Relaxed structures: TaRuB

One point defect at a time was put into TaRuB: B vacancy (9-fold site); Ru vacancy (3-fold site); Ta vacancy (11-fold site). The perfect cell has 36 atoms. Its lattice was held, and the atoms relaxed.

TaRuB (Pmma), relaxed in r2SCAN:
{"group": "Pmma", "cell": {"a": 10.793, "b": 3.198, "c": 6.309}, "sites": [["B", "2f", 0.25, 0.5, 0.5506], ["B", "4i", 0.0845, 0, 0.0503], ["Ru", "2e", 0.25, 0, 0.7985], ["Ru", "4i", 0.1251, 0, 0.4258], ["Ta", "2f", 0.25, 0.5, 0.1442], ["Ta", "4j", 0.0443, 0.5, 0.7769]]}

TaRuB (Pmma), relaxed in PBEsol:
{"group": "Pmma", "cell": {"a": 10.748, "b": 3.185, "c": 6.282}, "sites": [["B", "2e", 0.25, 0, 0.5502], ["B", "4j", 0.0848, 0.5, 0.0505], ["Ru", "2f", 0.25, 0.5, 0.7983], ["Ru", "4j", 0.1249, 0.5, 0.4263], ["Ta", "2e", 0.25, 0, 0.1443], ["Ta", "4i", 0.0443, 0, 0.7764]]}

A neutral B vacancy (9-fold site) in TaRuB (Pmma), 36-atom cell, relaxed in r2SCAN:
35
Lattice="0 6.3951 0 0 -3.1976 -6.3088 -10.7928 0 0" pbc="T T T"
B -6.315 -1.599 -6.004
B -9.857 1.599 -5.978
B -6.315 1.599 -5.996
Ta -8.121 -0.026 -5.389
Ta -8.121 3.224 -5.389
Ru -2.706 -1.599 -5.042
Ru -2.688 1.599 -5.048
Ta -4.915 0.001 -4.9
Ta -0.459 -0.037 -4.917
Ta -4.915 3.197 -4.9
Ta -0.459 3.234 -4.917
Ru -6.73 1.599 -3.659
Ru -9.455 -1.599 -3.573
Ru -6.747 -1.599 -3.622
Ru -9.45 1.599 -3.624
B -2.681 -0.003 -3.481
B -2.681 3.201 -3.481
B -8.095 -0.001 -2.832
B -8.095 3.199 -2.832
Ru -4.045 1.599 -2.689
Ru -1.342 1.599 -2.69
Ru -4.054 4.796 -2.686
Ru -1.349 4.796 -2.679
Ta -10.309 0.035 -1.371
Ta -5.87 -0.002 -1.419
Ta -10.309 3.162 -1.371
Ta -5.87 3.2 -1.419
Ru -8.054 1.599 -1.303
Ru -8.095 4.796 -1.238
Ta -2.703 -0.006 -0.917
Ta -2.703 3.204 -0.917
B -4.482 1.599 -0.319
B -0.992 1.599 -0.339
B -4.485 4.796 -0.313
B -0.927 4.796 -0.319

A neutral B vacancy (9-fold site) in TaRuB (Pmma), 36-atom cell, relaxed in PBEsol:
35
Lattice="0 6.3707 0 0 -3.1854 -6.2823 -10.7481 0 0" pbc="T T T"
B -6.293 -1.593 -5.977
B -9.812 1.593 -5.951
B -6.295 1.593 -5.968
Ta -8.087 -0.027 -5.366
Ta -8.087 3.212 -5.366
Ru -2.694 -1.593 -5.02
Ru -2.676 1.593 -5.026
Ta -4.894 0.001 -4.876
Ta -0.456 -0.038 -4.894
Ta -4.894 3.184 -4.876
Ta -0.456 3.223 -4.894
Ru -9.418 -1.593 -3.553
Ru -6.718 -1.593 -3.605
Ru -9.413 1.593 -3.606
Ru -6.701 1.593 -3.639
B -2.669 -0.003 -3.464
B -2.669 3.188 -3.464
B -8.062 -0.001 -2.823
B -8.062 3.186 -2.823
Ru -4.03 1.593 -2.68
Ru -1.334 1.593 -2.683
Ru -4.039 4.778 -2.677
Ru -1.34 4.778 -2.669
Ta -10.264 0.037 -1.367
Ta -5.847 -0.002 -1.415
Ta -10.264 3.149 -1.367
Ta -5.847 3.188 -1.415
Ru -8.022 1.593 -1.297
Ru -8.062 4.778 -1.234
Ta -2.692 -0.007 -0.915
Ta -2.692 3.192 -0.915
B -4.46 1.593 -0.319
B -0.994 1.593 -0.341
B -4.463 4.778 -0.313
B -0.926 4.778 -0.319

A neutral Ru vacancy (3-fold site) in TaRuB (Pmma), 36-atom cell, relaxed in r2SCAN:
35
Lattice="0 6.3951 0 0 -3.1976 -6.3088 -10.7928 0 0" pbc="T T T"
B -9.879 -1.599 -6.059
B -6.298 -1.599 -5.985
B -9.876 1.599 -5.995
B -6.333 1.599 -5.984
Ta -8.129 -0.032 -5.372
Ta -8.129 3.23 -5.372
Ru -2.696 -1.599 -5.032
Ru -2.652 1.599 -5.023
Ta -0.407 -0.051 -4.865
Ta -4.918 0.006 -4.897
Ta -4.918 3.191 -4.897
Ta -0.407 3.249 -4.865
Ru -6.81 -1.599 -3.625
Ru -9.412 1.599 -3.634
Ru -6.716 1.599 -3.632
B -2.699 0.006 -3.471
B -2.699 3.192 -3.471
B -8.193 -0.066 -2.87
B -8.193 3.264 -2.87
Ru -4.03 1.599 -2.676
Ru -1.33 1.599 -2.685
Ru -4.068 4.796 -2.668
Ru -1.37 4.796 -2.683
Ta -10.295 -0.025 -1.47
Ta -10.295 3.222 -1.47
Ta -5.891 -0.004 -1.415
Ta -5.891 3.201 -1.415
Ru -8.072 1.599 -1.279
Ru -8.127 4.796 -1.257
Ta -2.683 0.005 -0.894
Ta -2.683 3.193 -0.894
B -4.486 1.599 -0.312
B -0.872 1.599 -0.327
B -4.479 4.796 -0.304
B -0.89 4.796 -0.274

A neutral Ru vacancy (3-fold site) in TaRuB (Pmma), 36-atom cell, relaxed in PBEsol:
35
Lattice="0 6.3707 0 0 -3.1854 -6.2823 -10.7481 0 0" pbc="T T T"
B -9.836 -1.593 -6.045
B -6.278 -1.593 -5.96
B -9.832 1.593 -5.968
B -6.311 1.593 -5.954
Ta -8.095 -0.034 -5.348
Ta -8.095 3.219 -5.348
Ru -2.682 -1.593 -5.008
Ru -2.64 1.593 -5.001
Ta -4.897 0.006 -4.873
Ta -4.897 3.18 -4.873
Ta -0.404 -0.053 -4.839
Ta -0.404 3.238 -4.839
Ru -6.774 -1.593 -3.605
Ru -9.377 1.593 -3.615
Ru -6.692 1.593 -3.612
B -2.687 0.006 -3.455
B -2.687 3.179 -3.455
B -8.158 -0.066 -2.858
B -8.158 3.251 -2.858
Ru -4.016 1.593 -2.668
Ru -1.324 1.593 -2.677
Ru -4.049 4.778 -2.661
Ru -1.364 4.778 -2.674
Ta -10.253 -0.026 -1.466
Ta -10.253 3.212 -1.466
Ta -5.866 -0.004 -1.412
Ta -5.866 3.19 -1.412
Ru -8.043 1.593 -1.276
Ru -8.088 4.778 -1.252
Ta -2.673 0.005 -0.891
Ta -2.673 3.181 -0.891
B -4.465 1.593 -0.312
B -0.872 1.593 -0.328
B -4.458 4.778 -0.304
B -0.889 4.778 -0.272

A neutral Ta vacancy (11-fold site) in TaRuB (Pmma), 36-atom cell, relaxed in r2SCAN:
{"group": "Amm2", "cell": {"a": 10.793, "b": 6.395, "c": 12.618}, "sites": [["B", "2a", 0, 0, 0.275], ["B", "2a", 0, 0, 0.7736], ["B", "2b", 0.5, 0, 0.222], ["B", "2b", 0.5, 0, 0.7249], ["B", "8f", 0.1658, 0.25, 0.5249], ["B", "8f", 0.3362, 0.2477, 0.9754], ["Ru", "4d", 0, 0.247, 0.8984], ["Ru", "4e", 0.5, 0.2467, 0.5996], ["Ru", "8f", 0.1247, 0.2493, 0.7113], ["Ru", "8f", 0.3737, 0.2475, 0.2889], ["Ta", "2a", 0, 0, 0.0719], ["Ta", "2a", 0, 0, 0.5708], ["Ta", "2b", 0.5, 0, 0.4263], ["Ta", "4c", 0.206, 0, 0.3886], ["Ta", "4c", 0.2096, 0, 0.8878], ["Ta", "4c", 0.2947, 0, 0.6136], ["Ta", "4c", 0.2979, 0, 0.1145]]}

A neutral Ta vacancy (11-fold site) in TaRuB (Pmma), 36-atom cell, relaxed in PBEsol:
{"group": "Amm2", "cell": {"a": 10.748, "b": 6.371, "c": 12.565}, "sites": [["B", "2a", 0, 0, 0.2745], ["B", "2a", 0, 0, 0.774], ["B", "2b", 0.5, 0, 0.2228], ["B", "2b", 0.5, 0, 0.7241], ["B", "8f", 0.1657, 0.2499, 0.0251], ["B", "8f", 0.3372, 0.2468, 0.9751], ["Ru", "4d", 0, 0.2489, 0.8984], ["Ru", "4e", 0.5, 0.2485, 0.5995], ["Ru", "8f", 0.1248, 0.2493, 0.7116], ["Ru", "8f", 0.3738, 0.2487, 0.2889], ["Ta", "2a", 0, 0, 0.0717], ["Ta", "2a", 0, 0, 0.5711], ["Ta", "2b", 0.5, 0, 0.4266], ["Ta", "4c", 0.2064, 0, 0.3883], ["Ta", "4c", 0.2088, 0, 0.8876], ["Ta", "4c", 0.2951, 0, 0.6136], ["Ta", "4c", 0.2976, 0, 0.115]]}
